Crystal record: Ti2Pt3 (I4/mmm)

This crystal was derived from V2Pt3 (I4/mmm) by replacing V by Ti.

Structure relaxed by PBEsol in our DFT code. Relaxed separately: the machine-learned potential PET-OMat-S and r2SCAN (our DFT code).

Computing times, on virtual CPUs of a shared AMD EPYC server
Method | k-points | One run
PBEsol (our DFT code) | 13×13×13 | 48 s on 1 CPU
r2SCAN (our DFT code) | 13×13×13 | 45 s on 1 CPU
r2SCAN+SOC (VASP) | 13×13×13 | not given
PET-OMat-S | n/a | under 1 s on 1 CPU
One run is the wall time to compute the 5-atom cell from scratch, at fixed geometry with those k-points, plus any analysis of its bands, orbitals and charges, which differs between methods.

The density of states is a broadened average over interpolated bands, and can be 20% or more from the value at the Fermi level itself.

Tetragonal, I4/mmm (No. 139), with a = 2.782 Å, c = 19.322 Å
Ti 4e (0, 0, 0.4003)
Pt 2a (0, 0, 0), 4e (0, 0, 0.1951)

Property | PBEsol | PET-OMat-S | r2SCAN
Formation energy (eV/atom) | −0.853 | −0.827 | −0.896
Volume per atom (Å³) | 14.96 | 15.55 | 15.27
Bulk modulus (GPa) | 228 | 185 | 216
Density of states at E_F (states/eV per atom) | 0.92 | n/a | 0.88
Shear modulus (GPa) | 88 | 66 | 76
Debye temperature from elasticity (K) | 328 | 285 | 304
Highest phonon at Γ (cm⁻¹) | 285 | 260 | 285

It has no band gap in PBEsol, and the states at the Fermi level are mainly Ti d and Pt d.

At 0 K, PBEsol finds no imaginary vibration at the zone centre.